Relaxed structures: InVO4

In InVO4, a fraction x of the V atoms was replaced by P. Every composition used one cell of 12 atoms with 2 of these sites, and the atoms and the lattice relaxed.

InPO4 (Cmcm), relaxed in PBEsol (VASP):
{"group": "Cmcm", "cell": {"a": 5.337, "b": 8.046, "c": 6.824}, "sites": [["In", "4a", 0, 0, 0], ["O", "8f", 0, 0.2536, 0.0595], ["O", "8g", 0.2397, 0.4668, 0.25], ["P", "4c", 0, 0.352, 0.25]]}
